Relaxed structures: MoPd12

One point defect at a time was put into MoPd12: Pd vacancy; Mo-on-Pd antisite; Mo interstitial. The perfect cell has 26 atoms. Its lattice was held, and the atoms relaxed.

A neutral Pd vacancy in MoPd12 (Im-3), 26-atom cell, relaxed in r2SCAN:
25
Lattice="0 -7.3815 0 0 0 7.3815 -7.3815 0 0" pbc="T T T"
Mo -7.358 -7.37 0
Pd -5.071 -6.037 0
Pd -5.142 -1.362 0
Pd -2.278 -1.235 0
Pd -0.037 -5.13 1.335
Pd -5.053 -3.705 1.423
Pd -2.332 -3.708 1.387
Pd -0.022 -2.275 1.353
Pd -1.352 -7.359 2.24
Pd -6.013 -7.38 2.271
Pd -3.65 -5.965 2.303
Pd -3.688 -1.43 2.326
Pd -5.955 -5.064 3.691
Pd -1.412 -5.04 3.691
Mo -3.689 -3.712 3.691
Pd -5.968 -2.344 3.691
Pd -1.443 -2.322 3.691
Pd -6.013 -7.38 5.111
Pd -1.352 -7.359 5.142
Pd -3.65 -5.965 5.079
Pd -3.688 -1.43 5.056
Pd -0.037 -5.13 6.046
Pd -5.053 -3.705 5.958
Pd -2.332 -3.708 5.995
Pd -0.022 -2.275 6.028

A neutral Pd vacancy in MoPd12 (Im-3), 26-atom cell, relaxed in PBEsol:
25
Lattice="0 -7.3222 0 0 0 7.3222 -7.3222 0 0" pbc="T T T"
Mo -7.308 -7.306 0
Pd -5.028 -5.989 0
Pd -5.097 -1.351 0
Pd -2.267 -1.231 0
Pd -0.033 -5.081 1.328
Pd -0.021 -2.258 1.343
Pd -5.012 -3.674 1.408
Pd -2.312 -3.678 1.371
Pd -1.342 -7.302 2.229
Pd -5.965 -7.32 2.256
Pd -3.621 -5.922 2.282
Pd -3.659 -1.416 2.307
Pd -5.91 -5.023 3.661
Pd -1.399 -5.002 3.661
Mo -3.66 -3.683 3.661
Pd -5.925 -2.324 3.661
Pd -1.427 -2.304 3.661
Pd -3.621 -5.922 5.04
Pd -3.659 -1.416 5.015
Pd -5.965 -7.32 5.067
Pd -1.342 -7.302 5.093
Pd -5.012 -3.674 5.915
Pd -0.033 -5.081 5.994
Pd -2.312 -3.678 5.951
Pd -0.021 -2.258 5.98

A neutral Mo-on-Pd antisite in MoPd12 (Im-3), 26-atom cell, relaxed in r2SCAN:
26
Lattice="0 -7.3815 0 0 0 7.3815 -7.3815 0 0" pbc="T T T"
Mo -0.029 -7.379 0
Pd -5.054 -6.021 0
Mo -2.232 -5.997 0
Pd -5.092 -1.378 0
Pd -2.297 -1.298 0
Pd -0.004 -5.112 1.354
Pd -5.056 -3.696 1.431
Pd -2.326 -3.721 1.374
Pd -0.013 -2.268 1.36
Pd -6.019 -7.38 2.26
Pd -1.36 -7.369 2.27
Pd -3.67 -5.973 2.3
Pd -3.694 -1.431 2.328
Pd -5.954 -5.058 3.691
Pd -1.448 -5.046 3.691
Mo -3.706 -3.664 3.691
Pd -5.969 -2.334 3.691
Pd -1.443 -2.338 3.691
Pd -6.019 -7.38 5.121
Pd -1.36 -7.369 5.112
Pd -3.67 -5.973 5.081
Pd -3.694 -1.431 5.054
Pd -0.004 -5.112 6.027
Pd -5.056 -3.696 5.951
Pd -2.326 -3.721 6.008
Pd -0.013 -2.268 6.022

A neutral Mo-on-Pd antisite in MoPd12 (Im-3), 26-atom cell, relaxed in PBEsol:
26
Lattice="0 -7.3222 0 0 0 7.3222 -7.3222 0 0" pbc="T T T"
Pd -5.012 -5.97 0
Mo -2.239 -5.948 0
Pd -5.047 -1.36 0
Pd -2.271 -1.298 0
Mo -0.02 -0.002 0
Pd -0.003 -5.072 1.343
Pd -0.01 -2.257 1.349
Pd -5.015 -3.662 1.413
Pd -2.309 -3.688 1.366
Pd -5.97 -0.002 2.249
Pd -1.346 -7.309 2.253
Pd -3.648 -5.928 2.291
Pd -3.662 -1.412 2.311
Pd -5.917 -5.014 3.661
Pd -1.429 -5.006 3.661
Mo -3.673 -3.638 3.661
Pd -5.925 -2.317 3.661
Pd -1.424 -2.315 3.661
Pd -3.648 -5.928 5.032
Pd -3.662 -1.412 5.012
Pd -1.346 -7.309 5.07
Pd -5.97 -0.002 5.073
Pd -5.015 -3.662 5.909
Pd -0.003 -5.072 5.979
Pd -2.309 -3.688 5.956
Pd -0.01 -2.257 5.974

A neutral Mo interstitial in MoPd12 (Im-3), 26-atom cell, relaxed in r2SCAN:
{"group": "Pmm2", "cell": {"a": 7.381, "b": 7.381, "c": 7.381}, "sites": [["Mo", "1a", 0, 0, 0.0038], ["Mo", "1c", 0.5, 0, 0.0046], ["Mo", "1d", 0.5, 0.5, 0.5039], ["Pd", "2e", 0.1848, 0, 0.7056], ["Pd", "2e", 0.1849, 0, 0.3019], ["Pd", "2f", 0.3169, 0.5, 0.7957], ["Pd", "2f", 0.3169, 0.5, 0.2119], ["Pd", "2g", 0, 0.3124, 0.1996], ["Pd", "2g", 0, 0.3124, 0.8081], ["Pd", "2h", 0.5, 0.187, 0.6894], ["Pd", "2h", 0.5, 0.1871, 0.3188], ["Pd", "4i", 0.1962, 0.3102, 0.5038], ["Pd", "4i", 0.2788, 0.2248, 0.0038]]}

A neutral Mo interstitial in MoPd12 (Im-3), 26-atom cell, relaxed in PBEsol:
{"group": "Pmm2", "cell": {"a": 7.322, "b": 7.322, "c": 7.322}, "sites": [["Mo", "1a", 0, 0, 0.0038], ["Mo", "1c", 0.5, 0, 0.0045], ["Mo", "1d", 0.5, 0.5, 0.5039], ["Pd", "2e", 0.185, 0, 0.7041], ["Pd", "2e", 0.185, 0, 0.3034], ["Pd", "2f", 0.3169, 0.5, 0.7967], ["Pd", "2f", 0.3169, 0.5, 0.211], ["Pd", "2g", 0, 0.3128, 0.808], ["Pd", "2g", 0, 0.3128, 0.1996], ["Pd", "2h", 0.5, 0.1875, 0.6892], ["Pd", "2h", 0.5, 0.1875, 0.319], ["Pd", "4i", 0.1953, 0.3109, 0.5038], ["Pd", "4i", 0.2783, 0.225, 0.0038]]}
